Relaxed structures: Sc2ZrNiCu2Ga3

The Sc and Zr atoms of Sc2ZrNiCu2Ga3 were arranged in different patterns on the sites that they share. All patterns used one cell of 18 atoms with 6 of these sites, and the atoms and the lattice relaxed.

Sc2ZrNiCu2Ga3 (Amm2), relaxed in r2SCAN:
{"group": "Amm2", "cell": {"a": 3.47, "b": 11.998, "c": 6.866}, "sites": [["Cu", "4e", 0.5, 0.1674, 0.2963], ["Ga", "2b", 0.5, 0, 0.0534], ["Ga", "4e", 0.5, 0.1292, 0.6677], ["Ni", "2a", 0, 0, 0.7953], ["Sc", "4d", 0, 0.1998, 0.9955], ["Zr", "2a", 0, 0, 0.3943]]}

Sc2ZrNiCu2Ga3 (Amm2), relaxed in PBEsol:
{"group": "Amm2", "cell": {"a": 3.424, "b": 11.958, "c": 6.841}, "sites": [["Cu", "4e", 0.5, 0.1676, 0.7041], ["Ga", "2b", 0.5, 0, 0.9447], ["Ga", "4e", 0.5, 0.1299, "1/3"], ["Ni", "2a", 0, 0, 0.2043], ["Sc", "4d", 0, 0.1993, 0.005], ["Zr", "2a", 0, 0, 0.6043]]}

Sc2ZrNiCu2Ga3 (Imm2), relaxed in PBEsol:
{"group": "Imm2", "cell": {"a": 6.899, "b": 11.834, "c": 6.864}, "sites": [["Cu", "8e", 0.2429, 0.1664, 0.7046], ["Ga", "4c", 0.2466, 0, 0.946], ["Ga", "8e", 0.2491, 0.3709, 0.8338], ["Ni", "2a", 0, 0, 0.2047], ["Ni", "2b", 0, 0.5, 0.7038], ["Sc", "2a", 0, 0, 0.6016], ["Sc", "2b", 0, 0.5, 0.1069], ["Sc", "4d", 0, 0.3018, 0.5011], ["Zr", "4d", 0, 0.2028, 0.0068]]}

Sc2ZrNiCu2Ga3 (Cm), relaxed in PBEsol:
{"group": "Cm", "cell": {"a": 13.699, "b": 6.889, "c": 6.841, "beta": 119.78}, "sites": [["Cu", "4b", 0.1669, 0.2481, 0.462], ["Cu", "4b", 0.3333, 0.2531, 0.1295], ["Ga", "4b", 0.0002, 0.2482, 0.0547], ["Ga", "4b", 0.1295, 0.2485, 0.796], ["Ga", "4b", 0.3706, 0.2484, 0.537], ["Ni", "2a", 0.0012, 0.5, 0.7948], ["Ni", "2a", 0.4988, 0.5, 0.7964], ["Sc", "2a", 0.1991, 0.5, 0.196], ["Sc", "2a", 0.2003, 0, 0.1938], ["Sc", "2a", 0.3013, 0, 0.7981], ["Sc", "2a", 0.4997, 0.5, 0.3974], ["Zr", "2a", 0.0004, 0.5, 0.3931], ["Zr", "2a", 0.2981, 0.5, 0.7934]]}

Sc2ZrNiCu2Ga3 (Ima2), relaxed in PBEsol:
{"group": "Ima2", "cell": {"a": 6.86, "b": 11.869, "c": 6.881}, "sites": [["Cu", "8c", 0.0019, 0.6662, 0.5456], ["Ga", "4a", 0, 0, 0.8051], ["Ga", "8c", 0.0024, 0.1295, 0.4155], ["Ni", "4b", 0.25, 0.5018, 0.0458], ["Sc", "4b", 0.25, 0, 0.1471], ["Sc", "4b", 0.25, 0.199, 0.7449], ["Zr", "4b", 0.25, 0.7004, 0.2456]]}
